Crystal record: Mg2Sc2O5 (P63/mmc)

The starting structure is that of Zn2In2O5 (P6_3mc), with Zn replaced by Mg and In replaced by Sc.

VASP relaxed the cell in HSE06, with PBE PAW potentials (O, Mg, Sc_sv), a 520 eV cutoff, Gaussian smearing of 0.02 eV, 25% exact exchange screened at 0.2 1/Å, and energies, forces and stresses corrected to twice the k-points along each axis by r2SCAN's change. A copy was also relaxed with r2SCAN (VASP) and the machine-learned potential SevenNet-l3i5.

Computing times, on virtual CPUs of a shared Intel Xeon server
Method | k-points | One run
HSE06 (VASP) | 5×5×1 | 8.4 min on 16 CPUs
r2SCAN (VASP) | 7×7×1 | 5.1 min on 1 CPU
MN15-L (VASP) | 7×7×1 | 17 min on 2 CPUs
MS2 (VASP) | 7×7×1 | 20 min on 1 CPU
r2SCANh (VASP) | 4×4×1 | 5.4 min on 6 CPUs
HSE06+BSE (VASP) | 8×8×1 | 11 min on 16 CPUs
SevenNet-l3i5 | n/a | under 1 s on 1 CPU
One run is the wall time to compute the 18-atom cell from scratch, at fixed geometry with those k-points, plus any analysis of its bands, orbitals and charges, which differs between methods. Semilocal runs correct the energies, forces and stresses of HSE06 (VASP) for a coarse k-mesh, and a single run's time leaves them out. The time of a method with +BSE in its name includes its semilocal bands and screening, but not the run whose gap it borrows.

The HSE06 k-mesh is coarse, which can put its gap about 0.05 eV off.

The crystal is hexagonal (P63/mmc). Its primitive cell in fractional coordinates:
a, b, c = 3.355, 3.355, 22.582 Å; α, β, γ = 90°, 90°, 120°
O 0.3333 0.6667 0.0318
O 0.6667 0.3333 0.5318
O 0.6667 0.3333 0.1441
O 0.3333 0.6667 0.6441
O 0.3333 0.6667 0.2332
O 0.6667 0.3333 0.7332
O 0.6667 0.3333 0.3455
O 0.3333 0.6667 0.8455
O 0.3333 0.6667 0.4387
O 0.6667 0.3333 0.9387
Mg 0.6667 0.3333 0.057
Mg 0.3333 0.6667 0.557
Mg 0.3333 0.6667 0.3204
Mg 0.6667 0.3333 0.8204
Sc 0 0 0.1887
Sc 0 0 0.6887
Sc 0.6667 0.3333 0.4387
Sc 0.3333 0.6667 0.9387

Band gap (eV): HSE06 gives 4.56, r2SCAN gives 3.33
Formation energy (eV/atom): HSE06 gives −3.239, r2SCAN gives −3.368, SevenNet-l3i5 gives −3.061
Volume per atom (Å³): HSE06 gives 12.23, r2SCAN gives 12.24, SevenNet-l3i5 gives 12.52
Bulk modulus (GPa): SevenNet-l3i5 gives 140

In HSE06 the gap is indirect; the valence edge is mainly O p. Excitons were added by the Bethe-Salpeter equation (HSE06+BSE, in VASP), on PBEsol bands moved rigidly to the gap of HSE06. In tests, such excitons' binding energies lay up to 35% above those of published calculations. The ions are held still. In a polar crystal their screening weakens the real binding, at times severalfold if it is well under 1 eV. The equation's k-mesh and limited bands can put its refractive index 5% off, or 10% near the absorption edge. HSE06's gap is often 1 to 3 eV too narrow in a wide-gap crystal, and about 1 eV in a thin film, which puts the excitons too low by as much, and an index up to 15% too high. In HSE06+BSE, the lowest direct exciton's binding energy is 0.68 eV and the mean refractive index at 589 nm is 1.97. The binding energy counts from the smallest direct gap, and that exciton is dark or weak.

At 0 K, PBEsol in the program VASP finds no imaginary vibration at the zone centre.